Relaxed structures: MgCuP

In MgCuP, every Mg atom was replaced by Be or Ca. Each began in the structure of MgCuP, and the atoms and the lattice relaxed within its symmetry.

MgCuP (P63mc), relaxed in PBEsol (VASP):
{"group": "P6_3mc", "cell": {"a": 3.944, "c": 6.533}, "sites": [["Cu", "2b", "1/3", "2/3", 0.2032], ["Mg", "2a", 0, 0, 0.0006], ["P", "2b", "1/3", "2/3", 0.7977]]}

MgCuP (P63mc), relaxed in MS1 (VASP):
{"group": "P6_3mc", "cell": {"a": 3.955, "c": 6.572}, "sites": [["Cu", "2b", "1/3", "2/3", 0.2014], ["Mg", "2a", 0, 0, 0.4997], ["P", "2b", "1/3", "2/3", 0.8004]]}

MgCuP (P63mc), relaxed in LDA (SIESTA):
{"group": "P6_3mc", "cell": {"a": 3.93, "c": 6.464}, "sites": [["Cu", "2b", "1/3", "2/3", 0.2027], ["Mg", "2a", 0, 0, 0.001], ["P", "2b", "1/3", "2/3", 0.7978]]}

BeCuP (P63mc), relaxed in PBEsol (VASP):
{"group": "P6_3mc", "cell": {"a": 3.654, "c": 6.845}, "sites": [["Be", "2a", 0, 0, 0.4025], ["Cu", "2b", "1/3", "2/3", 0.2139], ["P", "2b", "1/3", "2/3", 0.8851]]}

BeCuP (P63mc), relaxed in MS1 (VASP):
{"group": "P6_3mc", "cell": {"a": 3.651, "c": 7.064}, "sites": [["Be", "2a", 0, 0, 0.3933], ["Cu", "2b", "1/3", "2/3", 0.2144], ["P", "2b", "1/3", "2/3", 0.8938]]}

CaCuP (P63/mmc), relaxed in r2SCAN (VASP):
{"group": "P6_3/mmc", "cell": {"a": 4.014, "c": 7.901}, "sites": [["Ca", "2a", 0, 0, 0], ["Cu", "2c", "1/3", "2/3", 0.25], ["P", "2d", "1/3", "2/3", 0.75]]}

CaCuP (P63/mmc), relaxed in MS1 (VASP):
{"group": "P6_3/mmc", "cell": {"a": 4.03, "c": 7.964}, "sites": [["Ca", "2a", 0, 0, 0], ["Cu", "2c", "1/3", "2/3", 0.25], ["P", "2d", "1/3", "2/3", 0.75]]}

CaCuP (P63/mmc), relaxed in LDA (SIESTA):
{"group": "P6_3/mmc", "cell": {"a": 3.961, "c": 7.653}, "sites": [["Ca", "2a", 0, 0, 0], ["Cu", "2c", "1/3", "2/3", 0.25], ["P", "2d", "1/3", "2/3", 0.75]]}
